Relaxed structures: HgZnSSe

In HgZnSSe, one Se atom in 8 was replaced by P, Cl or I. All runs used one cell of 32 atoms, in which the atoms and the lattice relaxed.

HgZnSSe (Pmm2), relaxed in PBEsol:
{"group": "Pmm2", "cell": {"a": 4.009, "b": 4.064, "c": 5.812}, "sites": [["Hg", "1c", 0.5, 0, 0.2358], ["S", "1d", 0.5, 0.5, 0.9736], ["Se", "1a", 0, 0, 0.5288], ["Zn", "1b", 0, 0.5, 0.7618]]}

P substituting for Se in HgZnSSe (Pmm2), 1 in 8, relaxed in PBEsol:
{"group": "Fmm2", "cell": {"a": 15.933, "b": 16.17, "c": 11.643}, "sites": [["Hg", "8d", 0.1098, 0, 0.873], ["Hg", "8d", 0.1266, 0, 0.3839], ["Hg", "16e", 0.125, 0.248, 0.8832], ["P", "4a", 0, 0, 0.7281], ["S", "16e", 0.125, 0.1225, 0.0131], ["S", "16e", 0.125, 0.1259, 0.5132], ["Se", "4a", 0, 0, 0.238], ["Se", "8b", 0.25, 0.25, 0.2354], ["Se", "8c", 0, 0.2494, 0.7358], ["Se", "8d", 0.2478, 0, 0.7385], ["Zn", "8c", 0, 0.1212, 0.6231], ["Zn", "8c", 0, 0.125, 0.1197], ["Zn", "16e", 0.2499, 0.1239, 0.1193]]}

Cl substituting for Se in HgZnSSe (Pmm2), 1 in 8, relaxed in PBEsol:
{"group": "Fmm2", "cell": {"a": 15.981, "b": 16.328, "c": 11.768}, "sites": [["Cl", "4a", 0, 0, 0.7234], ["Hg", "8d", 0.1266, 0, 0.3772], ["Hg", "8d", 0.1416, 0, 0.8992], ["Hg", "16e", 0.124, 0.2486, 0.3821], ["S", "16e", 0.1247, 0.1276, 0.0154], ["S", "16e", 0.1251, 0.1234, 0.5115], ["Se", "4a", 0, 0, 0.2343], ["Se", "8b", 0.25, 0.25, 0.2373], ["Se", "8c", 0, 0.2469, 0.7344], ["Se", "8d", 0.2461, 0, 0.7318], ["Zn", "8c", 0, 0.1256, 0.6123], ["Zn", "8c", 0, 0.1264, 0.1218], ["Zn", "16e", 0.2487, 0.1274, 0.6196]]}

I substituting for Se in HgZnSSe (Pmm2), 1 in 8, relaxed in PBEsol:
{"group": "Fmm2", "cell": {"a": 16.086, "b": 16.467, "c": 11.768}, "sites": [["Hg", "8d", 0.1238, 0, 0.3809], ["Hg", "8d", 0.1466, 0, 0.9015], ["Hg", "16e", 0.1254, 0.2492, 0.8807], ["I", "4a", 0, 0, 0.7381], ["S", "16e", 0.1257, 0.1273, 0.0156], ["S", "16e", 0.1258, 0.1255, 0.51], ["Se", "4a", 0, 0, 0.2342], ["Se", "8b", 0.25, 0.25, 0.2357], ["Se", "8c", 0, 0.2481, 0.2349], ["Se", "8d", 0.2496, 0, 0.2324], ["Zn", "8c", 0, 0.1239, 0.1199], ["Zn", "8c", 0, 0.1374, 0.6054], ["Zn", "16e", 0.2486, 0.1268, 0.6203]]}
